Relaxed structures: Hf2GeSiO8

Biaxial strain was applied to Hf2GeSiO8 in the (001) plane. Positive strain is tensile. The atoms and the rest of the lattice relaxed, so that the only stress is the imposed one.

Hf2GeSiO8 (I-4), -0.8% biaxial strain in the (001) plane, relaxed in PBEsol (VASP):
{"group": "I-4", "cell": {"a": 4.741, "c": 10.476}, "sites": [["Ge", "2a", 0, 0, 0], ["Hf", "2b", 0, 0, 0.5], ["Hf", "2d", 0, 0.5, 0.75], ["O", "8g", 0.1677, 0.7533, 0.3295], ["O", "8g", 0.1699, 0.2768, 0.9177], ["Si", "2c", 0, 0.5, 0.25]]}

Hf2GeSiO8 (I-4), +0.8% biaxial strain in the (001) plane, relaxed in PBEsol (VASP):
{"group": "I-4", "cell": {"a": 4.818, "c": 10.336}, "sites": [["Ge", "2a", 0, 0, 0], ["Hf", "2b", 0, 0, 0.5], ["Hf", "2d", 0, 0.5, 0.75], ["O", "8g", 0.1656, 0.7536, 0.3294], ["O", "8g", 0.1682, 0.2774, 0.918], ["Si", "2c", 0, 0.5, 0.25]]}

Hf2GeSiO8 (I-4), +1.6% biaxial strain in the (001) plane, relaxed in PBEsol (VASP):
{"group": "I-4", "cell": {"a": 4.856, "c": 10.27}, "sites": [["Ge", "2a", 0, 0, 0], ["Hf", "2b", 0, 0, 0.5], ["Hf", "2d", 0, 0.5, 0.75], ["O", "8g", 0.1642, 0.7538, 0.3294], ["O", "8g", 0.1671, 0.2777, 0.9181], ["Si", "2c", 0, 0.5, 0.25]]}

Hf2GeSiO8 (I-4), +1.6% biaxial strain in the (001) plane, other dimensions held, relaxed in PBEsol (VASP):
{"group": "I-4", "cell": {"a": 4.856, "c": 10.404}, "sites": [["Ge", "2a", 0, 0, 0], ["Hf", "2b", 0, 0, 0.5], ["Hf", "2d", 0, 0.5, 0.75], ["O", "8g", 0.165, 0.7538, 0.3286], ["O", "8g", 0.1677, 0.278, 0.9188], ["Si", "2c", 0, 0.5, 0.25]]}
